Sr3Cr2WO9 (P63/mmc)

The starting structure is that of Ba3Cr2WO9 (P63/mmc), with Ba replaced by Sr.

VASP relaxed the atoms and the lattice in PBE+U, with PBE PAW potentials (O, Cr_pv, Sr_sv, W_sv), a 520 eV cutoff, Gaussian smearing of 0.05 eV, U = 3.7 eV on Cr d, U = 6.2 eV on W d and 5×5×2 k-points along the computed cell's own vectors. r2SCAN was run once at that geometry, with no U, from the same starting spins. Its potential for Cr has the 3p shell in the core. The spins are collinear and spin–orbit coupling is left out, so no moment has an orbital part. An atom's moment is the part within a sphere round it, so the atoms' moments needn't add up to the cell's. In a test, such moments on V to Ni lay typically 0.2 to 0.4 μB from measured ordered moments. In a test, a search of spin orders like the one below ended with antiparallel spins for three in four known antiferromagnets, and with parallel ones for seven in eight ferromagnets.

Computing times, on virtual CPUs of a shared Intel Xeon server
Method | k-points | Work | Runs | Total CPU time
PBE+U (VASP) | 5×5×2 | 1 cell of 30 atoms, relaxed | 7 | 3.3 h
r2SCAN (VASP) | 5×5×2 | 1 cell of 30 atoms, fixed geometry | 1 | 56 min
A total includes any relaxation, mostly from another method's geometry, and further runs for band edges, spin states, other properties or references, whose cells and meshes can differ.

A machine-learned potential finds that the relaxed structure, once disturbed, distorts and gains about 8 meV per atom or more. The PBE+U formation energy is against the pure elements, each relaxed by the same method but with no U on Cr or W. It includes the fitted corrections of Wang et al. (2021) that the Materials Project uses: −0.687 eV for each O, −1.999 eV for each Cr and −4.438 eV for each W. In a test on known compounds, such values lay typically 0.05 eV per atom from measured enthalpies, and over 0.18 in one case of ten. It doesn't show whether the crystal is stable against other compounds.

Property | Method and value
Net spin moment of the 30-atom cell | PBE+U gives 0.00 μB, r2SCAN gives 0.00 μB
Formation energy | PBE+U gives −2.795 eV/atom
Volume | PBE+U gives 12.91 Å³ per atom

In PBE+U the state given has antiparallel spins that cancel, and a gap at the computed k-points. Its spins started with sizes of 4 μB on Cr. The crystal was first relaxed from a start with parallel spins, and two other patterns of signs were then tried at that geometry. The lower lay 42 meV per atom of Cr below the first state, so it was relaxed in its turn and is the one given. The first had parallel spins, with a net moment of 12.00 μB for this cell. An order that wasn't tried may lie lower. The relaxation kept the symmetry of the atoms and their starting spins. Any distortions of under 0.02 Å were then averaged out.

The crystal is hexagonal (P63/mmc). Its 30-atom cell in POSCAR format:
Sr3Cr2WO9
1.0
5.6461 0 0
-2.823 4.8897 0
0 0 14.0326
O Cr Sr W
18 4 6 2
Direct
0.4911 0.9821 0.75
0.0179 0.5089 0.75
0.4911 0.5089 0.75
0.5089 0.0179 0.25
0.9821 0.4911 0.25
0.5089 0.4911 0.25
0.8387 0.6773 0.0805
0.3227 0.1613 0.4195
0.8387 0.1613 0.4195
0.8387 0.1613 0.0805
0.3227 0.1613 0.0805
0.1613 0.3227 0.9195
0.6773 0.8387 0.9195
0.1613 0.8387 0.9195
0.8387 0.6773 0.4195
0.1613 0.8387 0.5805
0.1613 0.3227 0.5805
0.6773 0.8387 0.5805
0.6667 0.3333 0.3404
0.3333 0.6667 0.8404
0.6667 0.3333 0.1596
0.3333 0.6667 0.6596
0 0 0.75
0 0 0.25
0.6667 0.3333 0.8872
0.6667 0.3333 0.6128
0.3333 0.6667 0.1128
0.3333 0.6667 0.3872
0 0 0.5
0 0 0

Spin moments in μB, in the same order of atoms:
PBE+U: 0.00 0.00 0.00 0.00 0.00 0.00 0.00 0.00 0.00 0.00 0.00 0.00 0.00 0.00 0.00 0.00 0.00 0.00 2.85 2.85 −2.85 −2.85 0.00 0.00 0.00 0.00 0.00 0.00 0.00 0.00
r2SCAN: 0.00 0.00 0.00 0.00 0.00 0.00 0.00 0.00 0.00 0.00 0.00 0.00 0.00 0.00 0.00 0.00 0.00 0.00 2.73 2.73 −2.73 −2.73 0.00 0.00 0.00 0.00 0.00 0.00 0.00 0.00